Relaxed structures: Zr4HfO10

Hydrostatic pressure was applied to Zr4HfO10. The atoms and the lattice relaxed at each pressure.

Zr4HfO10 (Immm), at 3 GPa, relaxed in r2SCAN:
{"group": "Immm", "cell": {"a": 3.581, "b": 5.064, "c": 17.904}, "sites": [["Hf", "2a", 0, 0, 0], ["O", "4h", 0, 0.2518, 0.5], ["O", "8l", 0, 0.2493, 0.0994], ["O", "8l", 0, 0.2498, 0.3001], ["Zr", "4i", 0, 0, 0.1998], ["Zr", "4i", 0, 0, 0.4003]]}

Zr4HfO10 (Immm), at 3 GPa, relaxed in PBEsol:
{"group": "Immm", "cell": {"a": 3.564, "b": 5.041, "c": 17.823}, "sites": [["Hf", "2a", 0, 0, 0], ["O", "4h", 0, 0.2514, 0.5], ["O", "8l", 0, 0.2495, 0.0996], ["O", "8l", 0, 0.2499, 0.3001], ["Zr", "4i", 0, 0, 0.1999], ["Zr", "4i", 0, 0, 0.4002]]}

Zr4HfO10 (Immm), at 6 GPa, relaxed in r2SCAN:
{"group": "Immm", "cell": {"a": 3.568, "b": 5.046, "c": 17.84}, "sites": [["Hf", "2a", 0, 0, 0], ["O", "4h", 0, 0.2517, 0.5], ["O", "8l", 0, 0.2493, 0.0994], ["O", "8l", 0, 0.2498, 0.3001], ["Zr", "4i", 0, 0, 0.1998], ["Zr", "4i", 0, 0, 0.4003]]}

Zr4HfO10 (Immm), at 6 GPa, relaxed in PBEsol:
{"group": "Immm", "cell": {"a": 3.551, "b": 5.023, "c": 17.758}, "sites": [["Hf", "2a", 0, 0, 0], ["O", "4h", 0, 0.2513, 0.5], ["O", "8l", 0, 0.2495, 0.0996], ["O", "8l", 0, 0.2499, 0.3001], ["Zr", "4i", 0, 0, 0.1999], ["Zr", "4i", 0, 0, 0.4002]]}

Zr4HfO10 (Immm), at 12 GPa, relaxed in r2SCAN:
{"group": "Immm", "cell": {"a": 3.544, "b": 5.012, "c": 17.72}, "sites": [["Hf", "2a", 0, 0, 0], ["O", "4h", 0, 0.2517, 0.5], ["O", "8l", 0, 0.2493, 0.0995], ["O", "8l", 0, 0.2498, 0.3001], ["Zr", "4i", 0, 0, 0.1998], ["Zr", "4i", 0, 0, 0.4003]]}

Zr4HfO10 (Immm), at 12 GPa, relaxed in PBEsol:
{"group": "Immm", "cell": {"a": 3.527, "b": 4.988, "c": 17.637}, "sites": [["Hf", "2a", 0, 0, 0], ["O", "4h", 0, 0.2513, 0.5], ["O", "8l", 0, 0.2495, 0.0996], ["O", "8l", 0, 0.2498, 0.3001], ["Zr", "4i", 0, 0, 0.1999], ["Zr", "4i", 0, 0, 0.4002]]}
